Magnetic moments of ErCo3Si2 (Imma)

The starting structure is Materials Project mp-1103425.

VASP relaxed the atoms and the lattice in PBE, with PBE PAW potentials (Si, Co, Er_3), a 520 eV cutoff, Gaussian smearing of 0.1 eV and 6×6×6 k-points along the computed cell's own vectors. The spins are collinear and spin–orbit coupling is left out, so no moment has an orbital part. An atom's moment is the part within a sphere round it, so the atoms' moments needn't add up to the cell's.

Computing times, on virtual CPUs of a shared Intel Xeon server
Method | k-points | Work | Runs | Total CPU time
PBE (VASP) | 6×6×6 | 1 cell of 12 atoms, relaxed | 6 | 4.3 h
A total includes any relaxation, mostly from another method's geometry, and further runs for band edges, spin states, other properties or references, whose cells and meshes can differ.

The 4f electrons of Er are frozen in the core, as in Er³⁺, so no computed moment includes theirs. By Hund's rules the free ion has 9 μB, from spin and orbit together, and a crystal's field can lower that. The PBE formation energy is against the pure elements, each relaxed by the same method, and has no fitted corrections. In a test on known compounds, such values lay typically 0.05 eV per atom from measured enthalpies, and over 0.18 in one case of ten. It doesn't show whether the crystal is stable against other compounds.

The crystal is orthorhombic, Imma (No. 74), with a = 6.869 Å, b = 9.001 Å, c = 5.216 Å. These and the sites are of the conventional cell, and the computed one has 12 atoms.

Element | Site | Position | Spin moment in PBE, without the 4f electrons of Er (μB)
Si | 8h | 0, 0.0807, 0.2043 | 0.00
Co | 4c | 1/4, 1/4, 1/4 | 0.00
Co | 8f | 0.2776, 0, 0 | 0.00
Er | 4e | 0, 1/4, 0.7165 | 0.00

Property | Method and value
Net spin moment of the 12-atom cell, without the 4f electrons of Er | PBE gives 0.00 μB
Formation energy | PBE gives −0.730 eV/atom
Volume | PBE gives 13.44 Å³ per atom

In PBE the state given has no atom with a moment of 0.1 μB or more, and no gap or one of under 0.1 eV. Its spins started with sizes of 2.5 μB on Co. The crystal was first relaxed from a start with parallel spins, and two other patterns of signs were then tried at that geometry. Both ended with much the same moments as the first. An order that wasn't tried may lie lower. The relaxation kept the symmetry of the atoms and their starting spins. Any distortions of under 0.02 Å were then averaged out.